Relaxed structures: Nb3Sn

In Nb3Sn, a fraction x of the Sn atoms was replaced by In. Every composition used one cell of 8 atoms with 2 of these sites, and the atoms and the lattice relaxed.

Nb3Sn (Pm-3n), relaxed in MS2 (VASP):
{"group": "Pm-3n", "cell": {"a": 5.272}, "sites": [["Nb", "6c", 0, 0.5, 0.25], ["Sn", "2a", 0, 0, 0]]}

Nb3Sn (Pm-3n), relaxed in rev-vdW-DF2 (CP2K):
{"group": "Pm-3n", "cell": {"a": 5.328}, "sites": [["Nb", "6c", 0, 0.5, 0.25], ["Sn", "2a", 0, 0, 0]]}

Nb6InSn (Pm-3), relaxed in MS2 (VASP):
{"group": "Pm-3", "cell": {"a": 5.277}, "sites": [["In", "1a", 0, 0, 0], ["Nb", "6f", 0, 0.5, 0.2532], ["Sn", "1b", 0.5, 0.5, 0.5]]}

Nb6InSn (Pm-3), relaxed in rev-vdW-DF2 (CP2K):
{"group": "Pm-3", "cell": {"a": 5.323}, "sites": [["In", "1a", 0, 0, 0], ["Nb", "6f", 0, 0.5, 0.2528], ["Sn", "1b", 0.5, 0.5, 0.5]]}

Nb3In (Pm-3n), relaxed in MS2 (VASP):
{"group": "Pm-3n", "cell": {"a": 5.283}, "sites": [["In", "2a", 0, 0, 0], ["Nb", "6c", 0, 0.5, 0.25]]}

Nb3In (Pm-3n), relaxed in rev-vdW-DF2 (CP2K):
{"group": "Pm-3n", "cell": {"a": 5.318}, "sites": [["In", "2a", 0, 0, 0], ["Nb", "6c", 0, 0.5, 0.25]]}
